Monoclinic CrV2NbN4 from first principles

CrV2NbN4 was derived from CrTi2NbN4 (C2/m; itself made from TiN by substitution) by replacing Ti by V.

Method
Structure relaxed by PBEsol in the program VASP. Also run on that structure: r2SCAN (Quantum ESPRESSO) and OFR2 (VASP). Relaxed separately: the machine-learned potential MACE-MPA-0.

Computing times, on virtual CPUs of a shared Intel Xeon server
Method | k-points | One run
PBEsol (VASP) | 14×14×8 | not given
r2SCAN (Quantum ESPRESSO) | 14×14×8 | 61 min on 16 CPUs
OFR2 (VASP) | 14×14×8 | not given
MACE-MPA-0 | n/a | under 1 s on 1 CPU
PBEsol+DMFT (w2dynamics) | 12×8×12 | not given
One run is the wall time to compute the 8-atom cell from scratch, at fixed geometry with those k-points, plus any analysis of its bands, orbitals and charges, which differs between methods. DMFT's k-points and times are for primitive cells, which can have fewer atoms, and one run covers its bands and all the iterations of its loop.

A machine-learned potential finds that this structure, once disturbed, distorts and gains at least 25 meV per atom. OFR2 is an orbital-free form of r2SCAN, made for metals, which takes the density's Laplacian in place of the kinetic energy density. The density of states is a broadened average over interpolated bands, and can be 20% or more from the value at the Fermi level itself. The spins were started parallel, and another order may lie lower.

Structure
The crystal is monoclinic (C2/m). Its primitive cell in extended XYZ format, in Å:
8
Lattice="4.9476 -1.4751 0.0452 4.9476 1.4751 0.0452 -0.8529 0 4.9285" pbc="T T T"
N 0.87 0 1.919
N 5.549 0 4.333
N 3.493 0 0.686
N 8.172 0 3.1
V 1.884 0 3.601
V 7.158 0 1.418
Cr 4.521 0 2.509
Nb 0 0 0

Properties
Formation energy (eV/atom): PBEsol gives −1.029, MACE-MPA-0 gives −0.848
Spin moment per atom (μB): PBEsol gives 0.33, r2SCAN gives 0.66, OFR2 gives 0.34
Volume per atom (Å³): PBEsol gives 9.01, MACE-MPA-0 gives 9.23
Bulk modulus (GPa): MACE-MPA-0 gives 161
Density of states at E_F (states/eV per atom): PBEsol gives 0.58, r2SCAN gives 0.51, OFR2 gives 0.47

It has no band gap in PBEsol, and the states at the Fermi level are mainly V d and Cr d. Dynamical mean-field theory (PBEsol+DMFT in w2dynamics; U = 5.7 eV and J = 0.7 eV on Cr d; U = 3.1 eV and J = 0.48 eV on Nb d; U = 5.8 eV and J = 0.64 eV on V d; a static U of 6 eV on N p) describes the paramagnet at 600 K. Such results depend on U and J, and some true Mott insulators stay metals. The paramagnet is a bad metal, in which d electrons of Cr scatter too strongly to form quasiparticles, so it has no mass enhancement. It has unscreened d moments of up to 2.1 μB.

Stability
At 0 K, MACE-MPA-0 finds it unstable, with imaginary vibration at the zone centre (down to 52i cm⁻¹).